Relaxed structures: Pb2TeSe

Films of Pb2TeSe with (110) faces were cut to different thicknesses. Each has the bulk's composition, and bare surfaces. Indices refer to the conventional cell of the ordered crystal (Pmc21). On the cubic axes of the simpler crystal in which Te and Se aren't told apart, (110) is of the type {100}. The in-plane lattice was held at the bulk's, and all atoms relaxed.

The (110) surface of Pb2TeSe (Pmc21), 6.4 Å film, relaxed in PBEsol:
16
Lattice="6.2779 0 0 0 12.6986 0 0 0 16.2651" pbc="T T F"
Te 3.137 1.558 6.458
Te 3.14 7.907 6.458
Se 6.277 4.705 6.683
Se 0 11.055 6.683
Pb 6.277 1.677 6.787
Pb 3.141 4.759 6.796
Pb 6.277 8.026 6.787
Pb 3.136 11.108 6.796
Pb 3.138 1.677 9.478
Pb 0.002 4.759 9.469
Pb 3.138 8.026 9.478
Pb 6.275 11.108 9.469
Se 3.138 4.705 9.582
Se 3.139 11.055 9.582
Te 6.276 1.558 9.807
Te 0.001 7.907 9.807

The (110) surface of Pb2TeSe (Pmc21), 9.6 Å film, relaxed in PBEsol:
24
Lattice="6.2779 0 0 0 12.6986 0 0 0 19.4791" pbc="T T F"
Te 3.201 1.539 6.529
Te 3.074 7.888 6.529
Pb 0.053 1.807 6.641
Pb 6.223 8.157 6.641
Se 0.08 4.665 6.746
Se 6.195 11.015 6.746
Pb 2.991 4.779 6.835
Pb 3.285 11.129 6.835
Te 0.03 1.51 9.74
Pb 3.168 1.585 9.74
Se 3.136 4.705 9.74
Pb 6.249 4.714 9.739
Pb 3.108 7.934 9.739
Te 6.245 7.859 9.739
Pb 0.027 11.063 9.74
Se 3.14 11.055 9.74
Pb 2.991 4.779 12.644
Pb 3.285 11.128 12.644
Se 0.081 4.665 12.733
Se 6.195 11.014 12.733
Pb 0.053 1.807 12.838
Pb 6.223 8.156 12.838
Te 3.201 1.539 12.95
Te 3.074 7.888 12.95

The (110) surface of Pb2TeSe (Pmc21), 12.9 Å film, relaxed in PBEsol:
32
Lattice="6.2779 0 0 0 12.6986 0 0 0 22.693" pbc="T T F"
Te 3.145 1.556 6.459
Te 3.13 7.905 6.459
Pb 0.005 1.757 6.723
Pb 6.27 8.106 6.723
Se 0.014 4.693 6.796
Se 6.261 11.042 6.796
Pb 3.107 4.768 6.902
Pb 3.17 11.118 6.902
Pb 3.141 1.648 9.578
Pb 3.134 7.997 9.578
Se 3.139 4.699 9.743
Pb 6.268 4.74 9.661
Se 3.137 11.049 9.743
Pb 0.008 11.089 9.661
Te 0.003 1.537 9.779
Te 6.272 7.886 9.779
Te 3.142 1.537 12.914
Se 6.277 4.699 12.95
Te 3.133 7.886 12.914
Se 6.275 11.049 12.95
Pb 3.128 4.74 13.032
Pb 3.146 11.089 13.032
Pb 0.002 1.648 13.115
Pb 6.272 7.997 13.115
Pb 6.244 4.768 15.791
Pb 0.029 11.118 15.791
Se 3.153 4.693 15.897
Se 3.121 11.042 15.897
Pb 3.143 1.757 15.97
Pb 3.131 8.106 15.97
Te 0.006 1.556 16.234
Te 6.268 7.905 16.234

The (110) surface of Pb2TeSe (Pmc21), 16.1 Å film, relaxed in PBEsol:
40
Lattice="6.2779 0 0 0 12.6986 0 0 0 25.9069" pbc="T T F"
Te 3.168 1.557 6.518
Te 3.107 7.906 6.518
Pb 0.023 1.807 6.685
Pb 6.251 8.157 6.685
Se 0.052 4.698 6.875
Se 6.223 11.048 6.875
Pb 3.039 4.777 6.979
Pb 3.236 11.126 6.978
Te 0.013 1.523 9.74
Pb 3.151 1.61 9.678
Te 6.261 7.873 9.74
Pb 3.124 7.96 9.678
Pb 6.256 4.727 9.799
Pb 0.018 11.077 9.799
Se 3.135 4.701 9.857
Se 3.14 11.051 9.856
Te 3.168 1.528 12.953
Pb 0.025 1.749 12.954
Se 0.045 4.665 12.953
Pb 3.041 4.747 12.953
Te 3.106 7.877 12.953
Pb 6.249 8.098 12.953
Se 6.229 11.014 12.953
Pb 3.233 11.096 12.954
Se 3.134 4.702 16.05
Pb 6.256 4.727 16.108
Pb 0.018 11.077 16.108
Se 3.139 11.051 16.05
Te 0.013 1.523 16.167
Pb 3.15 1.61 16.229
Te 6.261 7.873 16.167
Pb 3.123 7.959 16.229
Pb 3.038 4.777 18.929
Pb 3.235 11.126 18.928
Se 0.051 4.698 19.032
Se 6.223 11.047 19.032
Pb 0.023 1.808 19.222
Pb 6.251 8.157 19.222
Te 3.167 1.557 19.389
Te 3.106 7.906 19.389
